Orthorhombic CdSnS3 from first principles

This crystal was built from CaSnO3 (Pnma) by replacing O by S, then replacing Ca by Cd.

Method
We optimised the atoms and lattice with plane-wave r2SCAN in our DFT code, keeping the symmetry. We then ran the hybrid HSE06 (our DFT code) on the result. For comparison we relaxed it with PBEsol (our DFT code).

Computing times, on virtual CPUs of a shared AMD EPYC server
Method | k-points | One run
r2SCAN (our DFT code) | 3×2×3 | 59 s on 1 CPU
PBEsol (our DFT code) | 3×2×3 | 36 s on 1 CPU
mBJ (VASP) | 3×2×3 | not given
HSE06 (our DFT code) | 2×1×2 | 52 s on 1 CPU
HISS (our DFT code) | 2×1×2 | 70 s on 1 CPU
One run is the wall time to compute the 20-atom cell from scratch, at fixed geometry with those k-points, plus any analysis of its bands, orbitals and charges, which differs between methods.

A machine-learned potential finds that this structure, once disturbed, distorts and gains at least 26 meV per atom. The formation energy's elemental references include the S8 molecule.

Structure
{"space_group": "Pnma (No. 62)", "abc_angstrom": [6.623, 9.774, 6.682], "angles": [90, 90, 90], "sites": [["S", "4c", 0.0833, 0.75, 0.1231], ["S", "8d", 0.3204, 0.0675, 0.1732], ["Cd", "4c", 0.0452, 0.25, 0.5022], ["Sn", "4a", 0, 0, 0]]}

Cd has 4 S at 2.59 to 2.64 Å; Sn has 6 S at 2.51 to 2.64 Å.

Stability
At 0 K, PBEsol finds it unstable, with imaginary vibration at the zone centre (down to 94i cm⁻¹).

Properties
Property | Method and value
Band gap (eV) | r2SCAN gives 0.22, HSE06 gives 0.67, PBEsol gives 0.00
Formation energy (eV/atom) | r2SCAN gives −0.490, PBEsol gives −0.384
Volume per atom (Å³) | r2SCAN gives 21.63, PBEsol gives 21.35
Bulk modulus (GPa) | PBEsol gives 71
Shear modulus (GPa) | PBEsol gives 21
Debye temperature from elasticity (K) | PBEsol gives 245

The r2SCAN gap is so narrow that the bands may be crossed or inverted. VdW-DF2 in the program VASP disagrees on the volume per atom, giving 24.59 Å³. The hybrid HISS in our DFT code disagrees on the band gap, giving 1.09 eV.